Relaxed structures: LiSc2NbN4

In LiSc2NbN4, one Sc atom in 8 was replaced by Y, Zr or Bi. All runs used one cell of 32 atoms, in which the atoms and the lattice relaxed.

Y substituting for Sc in LiSc2NbN4 (Fmm2), 1 in 8, relaxed in r2SCAN:
32
Lattice="-6.2731 -0.0115 0 -3.1283 4.5491 6.2787 3.1449 4.5606 -6.2787" pbc="T T T"
N -1.631 4.536 -4.621
N 1.633 4.569 -4.64
Nb -3.161 4.558 -3.383
N -3.192 2.498 -3.172
Li 0.012 4.617 -3.142
N -3.137 6.626 -3.13
Sc -4.701 2.269 -1.577
Y -1.564 2.275 -1.583
Sc -4.692 6.824 -1.591
Sc -1.556 6.829 -1.576
N -4.743 4.555 -1.491
N -1.46 4.62 -1.456
Nb 0.047 4.583 -0.202
Li -3.125 4.636 -0.004
N -6.244 6.642 0.014
N -3.141 7.005 0.014
Li 0.014 9.023 -0.004
N -3.18 2.027 0.058
N -6.221 2.511 0.058
Sc -4.692 6.824 1.537
Sc -4.701 2.269 1.573
Sc -1.564 2.275 1.568
N -1.616 4.541 1.639
Sc -1.556 6.829 1.552
N -4.626 4.562 1.658
Nb -3.096 4.54 2.895
N -3.12 2.472 3.149
Li -6.269 4.481 3.137
N -3.064 6.601 3.106
N -7.787 4.532 4.788
N -4.796 4.478 4.822
Nb -6.303 4.515 6.077

Y substituting for Sc in LiSc2NbN4 (Fmm2), 1 in 8, relaxed in PBEsol:
32
Lattice="-6.2238 -0.0106 0 -3.1042 4.5156 6.222 3.1196 4.5262 -6.222" pbc="T T T"
N -1.606 4.504 -4.588
N 1.607 4.533 -4.607
Nb -3.138 4.524 -3.33
N -3.167 2.468 -3.15
Li 0.013 4.576 -3.107
N -3.113 6.587 -3.105
Sc -4.664 2.252 -1.564
Y -1.552 2.258 -1.569
Sc -4.656 6.773 -1.576
Sc -1.544 6.779 -1.561
N -4.695 4.52 -1.488
N -1.463 4.584 -1.453
Nb 0.045 4.547 -0.177
Li -3.103 4.592 0.002
N -6.196 6.603 0.008
N -3.117 6.944 0.008
Li 0.014 8.965 0.002
N -3.156 2.025 0.055
N -6.172 2.48 0.055
Sc -4.656 6.773 1.524
Sc -1.544 6.779 1.533
Sc -4.664 2.252 1.562
Sc -1.552 2.258 1.554
N -4.602 4.527 1.634
N -1.592 4.508 1.615
Nb -3.07 4.507 2.892
N -3.095 2.444 3.117
Li -6.222 4.455 3.115
N -3.041 6.563 3.072
N -7.738 4.501 4.734
N -4.746 4.447 4.769
Nb -6.254 4.484 6.044

Y substituting for Sc in LiSc2NbN4 (Fmm2), 1 in 8, relaxed in r2SCAN+D3(BJ):
32
Lattice="-6.242 -0.011 0 -3.113 4.5293 6.2449 3.129 4.5403 -6.2449" pbc="T T T"
N -1.616 4.517 -4.598
N 1.618 4.548 -4.618
Nb -3.146 4.538 -3.354
N -3.176 2.481 -3.158
Li 0.012 4.594 -3.125
N -3.122 6.603 -3.114
Sc -4.678 2.259 -1.569
Y -1.557 2.265 -1.575
Sc -4.67 6.794 -1.582
Sc -1.549 6.8 -1.568
N -4.713 4.534 -1.487
N -1.461 4.599 -1.452
Nb 0.045 4.562 -0.191
Li -3.111 4.612 -0.004
N -6.213 6.618 0.011
N -3.126 6.97 0.011
Li 0.013 8.987 -0.004
N -3.165 2.024 0.057
N -6.19 2.494 0.057
Sc -4.67 6.794 1.53
Sc -1.549 6.8 1.541
Sc -4.678 2.259 1.567
Sc -1.557 2.265 1.558
N -4.61 4.542 1.647
N -1.602 4.521 1.627
Nb -3.08 4.521 2.89
N -3.104 2.456 3.131
Li -6.238 4.464 3.12
N -3.05 6.577 3.087
N -7.755 4.514 4.758
N -4.765 4.459 4.793
Nb -6.271 4.497 6.054

Y substituting for Sc in LiSc2NbN4 (Fmm2), 1 in 8, relaxed in HSE06:
32
Lattice="-6.2529 -0.0118 0 -3.1179 4.5382 6.2612 3.135 4.55 -6.2612" pbc="T T T"
N -1.63 4.525 -4.607
N 1.632 4.558 -4.625
Nb -3.15 4.546 -3.382
N -3.181 2.5 -3.162
Li 0.012 4.606 -3.129
N -3.126 6.602 -3.121
Sc -4.685 2.263 -1.573
Y -1.559 2.269 -1.578
Sc -4.677 6.807 -1.587
Sc -1.55 6.813 -1.57
N -4.732 4.544 -1.485
N -1.45 4.608 -1.45
Nb 0.047 4.572 -0.21
Li -3.116 4.626 -0.001
N -6.223 6.618 0.014
N -3.13 6.997 0.014
Li 0.015 9.001 -0.001
N -3.17 2.013 0.058
N -6.201 2.514 0.058
Sc -4.677 6.807 1.534
Sc -1.55 6.813 1.548
Sc -4.685 2.263 1.569
Sc -1.559 2.269 1.563
N -1.615 4.53 1.636
N -4.605 4.552 1.654
Nb -3.086 4.53 2.88
N -3.11 2.474 3.14
Li -6.248 4.471 3.132
N -3.055 6.577 3.099
N -7.757 4.521 4.776
N -4.786 4.468 4.811
Nb -6.283 4.505 6.051

Zr substituting for Sc in LiSc2NbN4 (Fmm2), 1 in 8, relaxed in r2SCAN:
32
Lattice="-6.2169 -0.0027 0 -3.1065 4.5221 6.2284 3.1104 4.5248 -6.2284" pbc="T T T"
N -1.599 4.523 -4.622
N 1.616 4.524 -4.59
Nb -3.11 4.536 -3.323
N -3.103 2.446 -3.096
Li 0.003 4.545 -3.121
N -3.101 6.588 -3.097
Sc -4.662 2.26 -1.572
Zr -1.553 2.261 -1.564
Sc -4.66 6.783 -1.577
Sc -1.551 6.784 -1.564
N -4.709 4.524 -1.485
N -1.488 4.502 -1.482
Nb 0.053 4.54 -0.176
N -3.104 2.075 0.015
N -6.22 2.444 0.015
Li -3.099 4.544 0
N -6.215 6.59 0.012
N -3.104 6.977 0.012
Li -0.004 9.024 0
Sc -4.662 2.26 1.541
Sc -4.66 6.783 1.533
Sc -1.551 6.784 1.548
Sc -1.553 2.261 1.555
N -4.614 4.521 1.606
N -1.612 4.523 1.638
Nb -3.103 4.508 2.905
N -3.112 2.456 3.131
Li -6.216 4.499 3.107
N -3.11 6.598 3.132
N -7.721 4.518 4.743
N -4.725 4.542 4.747
Nb -6.266 4.504 6.052

Zr substituting for Sc in LiSc2NbN4 (Fmm2), 1 in 8, relaxed in PBEsol:
32
Lattice="-6.1672 -0.0026 0 -3.0817 4.4864 6.1723 3.0855 4.4891 -6.1723" pbc="T T T"
N -1.575 4.487 -4.593
N 1.591 4.489 -4.563
Nb -3.089 4.499 -3.264
N -3.08 2.413 -3.076
Li 0.002 4.508 -3.086
N -3.077 6.548 -3.073
Sc -4.624 2.242 -1.558
Zr -1.541 2.243 -1.55
Sc -4.623 6.73 -1.562
N -4.66 4.487 -1.487
N -1.489 4.469 -1.482
Sc -1.539 6.731 -1.549
Nb 0.053 4.503 -0.145
N -3.081 2.071 0.012
N -6.168 2.413 0.012
Li -3.076 4.506 0.005
N -6.165 6.549 0.008
N -3.08 6.91 0.008
Li -0.002 8.956 0.005
Sc -4.624 2.242 1.53
Sc -1.541 2.243 1.541
Sc -4.623 6.73 1.52
Sc -1.539 6.731 1.532
N -4.588 4.486 1.58
N -1.587 4.487 1.61
Nb -3.074 4.473 2.908
N -3.087 2.425 3.099
Li -6.166 4.465 3.086
N -3.083 6.56 3.097
N -7.67 4.483 4.686
N -4.674 4.504 4.69
Nb -6.216 4.47 6.027

Zr substituting for Sc in LiSc2NbN4 (Fmm2), 1 in 8, relaxed in r2SCAN+D3(BJ):
32
Lattice="-6.1869 -0.0029 0 -3.0913 4.5005 6.1961 3.0955 4.5034 -6.1961" pbc="T T T"
N -1.586 4.501 -4.602
N 1.602 4.503 -4.572
Nb -3.097 4.515 -3.294
N -3.089 2.428 -3.083
Li 0.003 4.524 -3.104
N -3.086 6.563 -3.083
Sc -4.639 2.249 -1.564
Zr -1.546 2.25 -1.557
Sc -4.637 6.751 -1.569
Sc -1.544 6.752 -1.556
N -4.681 4.502 -1.483
N -1.487 4.483 -1.479
Nb 0.053 4.518 -0.162
N -3.089 2.071 0.014
N -6.189 2.427 0.014
Li -3.084 4.524 0
N -6.185 6.565 0.011
N -3.089 6.937 0.011
Li -0.003 8.981 0
Sc -4.639 2.249 1.534
Sc -1.546 2.25 1.546
Sc -4.637 6.751 1.526
Sc -1.544 6.752 1.54
N -4.597 4.5 1.594
N -1.598 4.501 1.624
Nb -3.086 4.486 2.903
N -3.097 2.438 3.113
Li -6.185 4.476 3.092
N -3.094 6.573 3.113
N -7.689 4.496 4.713
N -4.695 4.518 4.717
Nb -6.236 4.483 6.034

Zr substituting for Sc in LiSc2NbN4 (Fmm2), 1 in 8, relaxed in HSE06:
32
Lattice="-6.1935 -0.0026 0 -3.0948 4.5111 6.2083 3.0986 4.5138 -6.2083" pbc="T T T"
N -1.597 4.512 -4.606
N 1.615 4.513 -4.574
Nb -3.097 4.524 -3.32
N -3.091 2.448 -3.086
Li 0.002 4.532 -3.109
N -3.089 6.563 -3.085
Sc -4.644 2.254 -1.567
Zr -1.547 2.256 -1.56
Sc -4.642 6.767 -1.571
Sc -1.546 6.768 -1.558
N -4.696 4.513 -1.479
N -1.479 4.488 -1.477
Nb 0.052 4.527 -0.184
N -3.092 2.063 0.017
N -6.197 2.446 0.017
Li -3.087 4.529 0.003
N -6.192 6.563 0.012
N -3.092 6.97 0.012
Li -0.004 9.007 0.003
Sc -4.644 2.254 1.535
Sc -1.547 2.256 1.548
Sc -4.642 6.767 1.531
Sc -1.546 6.768 1.545
N -4.593 4.51 1.602
N -1.611 4.512 1.634
Nb -3.093 4.498 2.889
N -3.1 2.459 3.123
Li -6.192 4.49 3.099
N -3.099 6.574 3.122
N -7.687 4.507 4.729
N -4.711 4.535 4.732
Nb -6.242 4.496 6.025

Bi substituting for Sc in LiSc2NbN4 (Fmm2), 1 in 8, relaxed in r2SCAN:
32
Lattice="-6.3037 -0.0281 0 -3.1315 4.5636 6.3035 3.1722 4.5917 -6.3035" pbc="T T T"
N 1.653 4.603 -4.674
N -1.634 4.538 -4.628
Nb -3.192 4.582 -3.419
N -3.241 2.508 -3.219
Li 0.02 4.661 -3.15
N -3.145 6.642 -3.144
Sc -4.718 2.268 -1.582
Bi -1.566 2.282 -1.575
Sc -4.697 6.845 -1.608
Sc -1.545 6.859 -1.575
N -4.729 4.565 -1.503
N -1.409 4.68 -1.444
Nb 0.105 4.628 -0.193
Li -3.116 4.711 -0.014
N -6.247 6.674 0.01
N -3.148 7.016 0.01
Li 0.025 9.008 -0.014
N -3.24 1.988 0.104
N -6.195 2.548 0.104
Sc -1.545 6.859 1.543
Sc -4.718 2.268 1.605
Sc -1.566 2.282 1.55
N -1.613 4.552 1.63
Sc -4.697 6.845 1.557
N -4.629 4.589 1.676
Nb -3.071 4.546 2.884
N -3.022 6.62 3.084
N -3.118 2.485 3.159
Li -6.283 4.466 3.154
N -7.838 4.534 4.8
N -4.854 4.447 4.859
Nb -6.368 4.499 6.11

Bi substituting for Sc in LiSc2NbN4 (Fmm2), 1 in 8, relaxed in PBEsol:
32
Lattice="-6.2561 -0.0278 0 -3.1079 4.5307 6.2479 3.1482 4.5585 -6.2479" pbc="T T T"
N -1.611 4.507 -4.596
N 1.627 4.568 -4.642
Nb -3.175 4.551 -3.37
N -3.219 2.48 -3.199
Li 0.023 4.627 -3.114
N -3.122 6.604 -3.119
Sc -4.682 2.251 -1.571
Bi -1.554 2.265 -1.562
Sc -4.662 6.796 -1.593
Sc -1.534 6.81 -1.561
N -4.681 4.531 -1.502
N -1.408 4.644 -1.436
Nb -6.147 4.567 -0.167
Li -3.095 4.671 -0.008
N -6.199 6.637 0.003
N -3.124 6.955 0.003
Li 0.028 8.948 -0.008
N -3.218 1.985 0.102
N -6.146 2.518 0.102
Sc -1.554 2.265 1.534
Sc -4.662 6.796 1.545
Sc -1.534 6.81 1.522
Sc -4.682 2.251 1.595
N -1.586 4.521 1.606
N -4.605 4.555 1.652
Nb -3.041 4.511 2.878
N -2.997 6.581 3.049
N -3.093 2.457 3.129
Li -6.239 4.434 3.134
N -7.791 4.502 4.746
N -4.808 4.417 4.812
Nb -6.325 4.466 6.081

Bi substituting for Sc in LiSc2NbN4 (Fmm2), 1 in 8, relaxed in r2SCAN+D3(BJ):
32
Lattice="-6.2713 -0.0278 0 -3.1155 4.543 6.2682 3.1557 4.5708 -6.2682" pbc="T T T"
N 1.638 4.582 -4.65
N -1.619 4.519 -4.604
Nb -3.178 4.561 -3.39
N -3.223 2.49 -3.204
Li 0.02 4.638 -3.132
N -3.129 6.618 -3.128
Sc -4.693 2.258 -1.574
Bi -1.558 2.272 -1.567
Sc -4.673 6.815 -1.598
Sc -1.538 6.828 -1.567
N -4.698 4.543 -1.499
N -1.409 4.656 -1.439
Nb 0.105 4.606 -0.181
Li -3.1 4.685 -0.014
N -6.215 6.65 0.007
N -3.131 6.979 0.007
Li 0.025 8.972 -0.014
N -3.223 1.986 0.101
N -6.164 2.529 0.101
Sc -1.558 2.272 1.54
Sc -4.673 6.815 1.55
Sc -1.538 6.828 1.53
Sc -4.693 2.258 1.598
N -1.598 4.532 1.618
N -4.612 4.567 1.664
Nb -3.053 4.525 2.879
N -3.102 2.468 3.14
Li -6.251 4.448 3.137
N -3.008 6.596 3.064
N -4.822 4.43 4.829
N -7.804 4.515 4.77
Nb -6.336 4.48 6.087

Bi substituting for Sc in LiSc2NbN4 (Fmm2), 1 in 8, relaxed in HSE06:
32
Lattice="-6.2842 -0.0291 0 -3.121 4.552 6.2867 3.1632 4.5811 -6.2867" pbc="T T T"
N 1.655 4.593 -4.659
N -1.634 4.525 -4.615
Nb -3.18 4.568 -3.418
N -3.229 2.509 -3.208
Li 0.021 4.65 -3.136
N -3.135 6.618 -3.137
Sc -4.703 2.261 -1.578
Bi -1.561 2.276 -1.571
Sc -4.682 6.828 -1.604
Sc -1.539 6.843 -1.57
N -4.718 4.554 -1.498
N -1.397 4.666 -1.44
Nb 0.106 4.615 -0.202
Li -3.107 4.703 -0.01
N -6.227 6.651 0.011
N -3.136 7.005 0.011
Li 0.028 8.982 -0.01
N -3.23 1.972 0.103
N -6.175 2.551 0.103
Sc -1.561 2.276 1.548
Sc -1.539 6.843 1.539
Sc -4.703 2.261 1.601
N -1.612 4.54 1.628
Sc -4.682 6.828 1.552
N -4.608 4.579 1.671
Nb -3.062 4.536 2.869
N -3.108 2.486 3.15
N -3.013 6.595 3.079
Li -6.263 4.454 3.151
N -4.845 4.438 4.847
N -7.809 4.521 4.789
Nb -6.348 4.489 6.085
